Relaxed structures: Nb2Mo5

A uniaxial stress strained Nb2Mo5 along [110]. Positive strain is tensile. The atoms and the rest of the lattice relaxed, so that the only stress is the imposed one.

Nb2Mo5 (I4/mmm), -1.6% uniaxial strain along [110], relaxed in r2SCAN:
{"group": "Fmmm", "cell": {"a": 4.433, "b": 4.543, "c": 22.467}, "sites": [["Mo", "4a", 0, 0, 0], ["Mo", "8i", 0, 0, 0.284], ["Mo", "8i", 0, 0, 0.4304], ["Nb", "8i", 0, 0, 0.142]]}

Nb2Mo5 (I4/mmm), -1.6% uniaxial strain along [110], relaxed in PBEsol:
{"group": "Fmmm", "cell": {"a": 4.402, "b": 4.509, "c": 22.303}, "sites": [["Mo", "4a", 0, 0, 0], ["Mo", "8i", 0, 0, 0.2842], ["Mo", "8i", 0, 0, 0.4302], ["Nb", "8i", 0, 0, 0.142]]}

Nb2Mo5 (I4/mmm), -0.8% uniaxial strain along [110], relaxed in r2SCAN:
{"group": "Fmmm", "cell": {"a": 4.47, "b": 4.524, "c": 22.434}, "sites": [["Mo", "4a", 0, 0, 0], ["Mo", "8i", 0, 0, 0.284], ["Mo", "8i", 0, 0, 0.4304], ["Nb", "8i", 0, 0, 0.142]]}

Nb2Mo5 (I4/mmm), -0.8% uniaxial strain along [110], relaxed in PBEsol:
{"group": "Fmmm", "cell": {"a": 4.438, "b": 4.49, "c": 22.267}, "sites": [["Mo", "4b", 0, 0, 0.5], ["Mo", "8i", 0, 0, 0.0698], ["Mo", "8i", 0, 0, 0.2158], ["Nb", "8i", 0, 0, 0.358]]}

Nb2Mo5 (I4/mmm), +0.8% uniaxial strain along [110], relaxed in r2SCAN:
{"group": "Fmmm", "cell": {"a": 4.488, "b": 4.542, "c": 22.371}, "sites": [["Mo", "4a", 0, 0, 0], ["Mo", "8i", 0, 0, 0.284], ["Mo", "8i", 0, 0, 0.4304], ["Nb", "8i", 0, 0, 0.142]]}

Nb2Mo5 (I4/mmm), +0.8% uniaxial strain along [110], relaxed in PBEsol:
{"group": "Fmmm", "cell": {"a": 4.457, "b": 4.509, "c": 22.199}, "sites": [["Mo", "4a", 0, 0, 0], ["Mo", "8i", 0, 0, 0.2842], ["Mo", "8i", 0, 0, 0.4302], ["Nb", "8i", 0, 0, 0.142]]}

Nb2Mo5 (I4/mmm), +1.6% uniaxial strain along [110], relaxed in r2SCAN:
{"group": "Fmmm", "cell": {"a": 4.471, "b": 4.578, "c": 22.342}, "sites": [["Mo", "4a", 0, 0, 0], ["Mo", "8i", 0, 0, 0.284], ["Mo", "8i", 0, 0, 0.4304], ["Nb", "8i", 0, 0, 0.142]]}

Nb2Mo5 (I4/mmm), +1.6% uniaxial strain along [110], relaxed in PBEsol:
{"group": "Fmmm", "cell": {"a": 4.44, "b": 4.545, "c": 22.167}, "sites": [["Mo", "4a", 0, 0, 0], ["Mo", "8i", 0, 0, 0.2842], ["Mo", "8i", 0, 0, 0.4302], ["Nb", "8i", 0, 0, 0.142]]}

Nb2Mo5 (I4/mmm), +1.6% uniaxial strain along [110], other dimensions held, relaxed in r2SCAN:
{"group": "Fmmm", "cell": {"a": 4.506, "b": 4.578, "c": 22.402}, "sites": [["Mo", "4a", 0, 0, 0], ["Mo", "8i", 0, 0, 0.284], ["Mo", "8i", 0, 0, 0.4304], ["Nb", "8i", 0, 0, 0.142]]}

Nb2Mo5 (I4/mmm), +1.6% uniaxial strain along [110], other dimensions held, relaxed in PBEsol:
{"group": "Fmmm", "cell": {"a": 4.473, "b": 4.545, "c": 22.232}, "sites": [["Mo", "4a", 0, 0, 0], ["Mo", "8i", 0, 0, 0.2842], ["Mo", "8i", 0, 0, 0.4302], ["Nb", "8i", 0, 0, 0.142]]}
